Relaxed structures: Ba3LaAu4

In Ba3LaAu4, every Au atom was replaced by Cu, Zn or Ag. Each began in the structure of Ba3LaAu4, and the atoms and the lattice relaxed within its symmetry.

Ba3LaAu4 (P4/mmm), relaxed in r2SCAN (VASP):
{"group": "P4/mmm", "cell": {"a": 3.917, "c": 15.852}, "sites": [["Au", "2h", 0.5, 0.5, 0.1258], ["Au", "2h", 0.5, 0.5, 0.3997], ["Ba", "1a", 0, 0, 0], ["Ba", "2g", 0, 0, 0.2547], ["La", "1b", 0, 0, 0.5]]}

Ba3LaAu4 (P4/mmm), relaxed in PBEsol (VASP):
{"group": "P4/mmm", "cell": {"a": 3.852, "c": 15.588}, "sites": [["Au", "2h", 0.5, 0.5, 0.1254], ["Au", "2h", 0.5, 0.5, 0.3992], ["Ba", "1a", 0, 0, 0], ["Ba", "2g", 0, 0, 0.254], ["La", "1b", 0, 0, 0.5]]}

Ba3LaCu4 (P4/mmm), relaxed in PBEsol (VASP):
{"group": "P4/mmm", "cell": {"a": 3.785, "c": 15.162}, "sites": [["Ba", "1a", 0, 0, 0], ["Ba", "2g", 0, 0, 0.2547], ["Cu", "2h", 0.5, 0.5, 0.1239], ["Cu", "2h", 0.5, 0.5, 0.4104], ["La", "1b", 0, 0, 0.5]]}

Ba3LaAg4 (P4/mmm), relaxed in PBEsol (VASP):
{"group": "P4/mmm", "cell": {"a": 3.921, "c": 15.86}, "sites": [["Ag", "2h", 0.5, 0.5, 0.1259], ["Ag", "2h", 0.5, 0.5, 0.4007], ["Ba", "1a", 0, 0, 0], ["Ba", "2g", 0, 0, 0.2561], ["La", "1b", 0, 0, 0.5]]}

Ba3LaCu4 (P4/mmm), held on the lattice of Ba3LaAu4, relaxed in r2SCAN (VASP):
{"group": "P4/mmm", "cell": {"a": 3.917, "c": 15.852}, "sites": [["Ba", "1a", 0, 0, 0], ["Ba", "2g", 0, 0, 0.255], ["Cu", "2h", 0.5, 0.5, 0.1256], ["Cu", "2h", 0.5, 0.5, 0.4167], ["La", "1b", 0, 0, 0.5]]}

Ba3LaCu4 (P4/mmm), held on the lattice of Ba3LaAu4, relaxed in PBEsol (VASP):
{"group": "P4/mmm", "cell": {"a": 3.852, "c": 15.588}, "sites": [["Ba", "1a", 0, 0, 0], ["Ba", "2g", 0, 0, 0.2549], ["Cu", "2h", 0.5, 0.5, 0.1251], ["Cu", "2h", 0.5, 0.5, 0.4145], ["La", "1b", 0, 0, 0.5]]}
